Orthorhombic Ag2InSn from first principles

The starting structure is that of In (I4/mmm), with 1/2 of the In replaced by Ag and 1/4 of the In replaced by Sn in one ordered arrangement.

Method
r2SCAN: meta-GGA DFT (VASP), gave the structure
PBE: plane-wave DFT (Quantum ESPRESSO), relaxed for itself
PET-MAD-S 1.6: machine-learned potential, relaxed for itself
PW91: plane-wave DFT (VASP), relaxed for itself

Computing times, on virtual CPUs of a shared server
Method | k-points | One run
r2SCAN (VASP) | 8×8×13 | not given
r2SCAN (GPAW) | 8×8×13 | 1.9 min on 8 CPUs
PBE (Quantum ESPRESSO) | 8×8×13 | not given
PW91 (VASP) | 8×8×13 | not given
r2SCAN+rVV10 (VASP) | 8×8×13 | not given
PET-MAD-S 1.6 | n/a | under 1 s on 1 CPU
One run is the wall time to compute the 4-atom cell from scratch, at fixed geometry with those k-points, plus any analysis of its bands, orbitals and charges, which differs between methods.

A machine-learned potential finds that this structure, once disturbed, distorts and gains at least 5 meV per atom. The density of states is a broadened average over interpolated bands, and can be 20% or more from the value at the Fermi level itself.

Structure
The crystal is orthorhombic (Cmmm). Its primitive cell in POSCAR format:
Ag2InSn
1.0
0.0001 -3.0886 -4.334
0.0001 -3.0886 4.334
-3.1546 -0.0001 0
Ag In Sn
2 1 1
Direct
0.5 0 0.5
0 0.5 0.5
0 0 0
0.5 0.5 0

Stability
At 0 K, local-orbital PBE in the program SIESTA finds no imaginary vibration at the zone centre. In r2SCAN it is unstable against its elements.

Properties
Property | r2SCAN | PBE | PET-MAD-S 1.6 | PW91
Formation energy (eV/atom) | 0.086 | 0.040 | 0.069 | 0.045
Volume per atom (Å³) | 21.11 | 21.56 | 20.94 | 21.88
Bulk modulus (GPa) | n/a | n/a | 60 | n/a
Density of states at E_F (states/eV per atom) | 0.28 | 0.32 | n/a | 0.32
Shear modulus (GPa) | n/a | n/a | 14 | n/a
Debye temperature from elasticity (K) | n/a | n/a | 151 | n/a

It has no band gap in r2SCAN. With 10×10×17 k-points in place of 8×8×13, r2SCAN gives a density of states at E_F of 0.33 states/eV per atom. Local-orbital PBE in the program SIESTA disagrees on the Debye temperature from elasticity, giving 101 K.